Relaxed structures: GaP

Biaxial strain was applied to GaP in the (11-20) plane. Positive strain is tensile. The atoms and the rest of the lattice relaxed, so that the only stress is the imposed one.

GaP (P63mc), -1.5% biaxial strain in the (11-20) plane, relaxed in r2SCAN (VASP):
{"group": "Cmc2_1", "cell": {"a": 3.873, "b": 6.552, "c": 6.24}, "sites": [["Ga", "4a", 0, 0.3339, 0.0006], ["P", "4a", 0, 0.3302, 0.6254]]}

GaP (P63mc), -1.5% biaxial strain in the (11-20) plane, relaxed in PBEsol (Quantum ESPRESSO):
{"group": "Cmc2_1", "cell": {"a": 3.866, "b": 6.536, "c": 6.219}, "sites": [["Ga", "4a", 0, 0.3338, 0.0008], ["P", "4a", 0, 0.33, 0.6252]]}

GaP (P63mc), -1.5% biaxial strain in the (11-20) plane, relaxed in LDA (GPAW):
{"group": "Cmc2_1", "cell": {"a": 3.869, "b": 6.536, "c": 6.219}, "sites": [["Ga", "4a", 0, 0.3339, 0.0008], ["P", "4a", 0, 0.3298, 0.6252]]}

GaP (P63mc), +1.5% biaxial strain in the (11-20) plane, relaxed in r2SCAN (VASP):
{"group": "Cmc2_1", "cell": {"a": 3.813, "b": 6.751, "c": 6.43}, "sites": [["Ga", "4a", 0, 0.3335, 0.4993], ["P", "4a", 0, 0.3353, 0.1267]]}

GaP (P63mc), +1.5% biaxial strain in the (11-20) plane, relaxed in LDA (GPAW):
{"group": "Cmc2_1", "cell": {"a": 3.798, "b": 6.735, "c": 6.409}, "sites": [["Ga", "4a", 0, 0.3332, 0.4992], ["P", "4a", 0, 0.3359, 0.1268]]}

GaP (P63mc), +3% biaxial strain in the (11-20) plane, relaxed in r2SCAN (VASP):
{"group": "Cmc2_1", "cell": {"a": 3.791, "b": 6.851, "c": 6.525}, "sites": [["Ga", "4a", 0, 0.3326, 0.4989], ["P", "4a", 0, 0.3377, 0.1271]]}

GaP (P63mc), +3% biaxial strain in the (11-20) plane, relaxed in LDA (GPAW):
{"group": "Cmc2_1", "cell": {"a": 3.77, "b": 6.834, "c": 6.503}, "sites": [["Ga", "4a", 0, 0.3332, 0.4987], ["P", "4a", 0, 0.3378, 0.1273]]}

GaP (P63mc), +3% biaxial strain in the (11-20) plane, other dimensions held, relaxed in r2SCAN (VASP):
{"group": "Cmc2_1", "cell": {"a": 3.84, "b": 6.851, "c": 6.525}, "sites": [["Ga", "4a", 0, 0.3326, 0.4993], ["P", "4a", 0, 0.3364, 0.1267]]}

GaP (P63mc), +3% biaxial strain in the (11-20) plane, other dimensions held, relaxed in PBEsol (Quantum ESPRESSO):
{"group": "Cmc2_1", "cell": {"a": 3.831, "b": 6.835, "c": 6.504}, "sites": [["Ga", "4a", 0, 0.3331, 0.4993], ["P", "4a", 0, 0.3363, 0.1267]]}

GaP (P63mc), +3% biaxial strain in the (11-20) plane, other dimensions held, relaxed in LDA (GPAW):
{"group": "Cmc2_1", "cell": {"a": 3.831, "b": 6.834, "c": 6.503}, "sites": [["Ga", "4a", 0, 0.3331, 0.4992], ["P", "4a", 0, 0.3363, 0.1268]]}
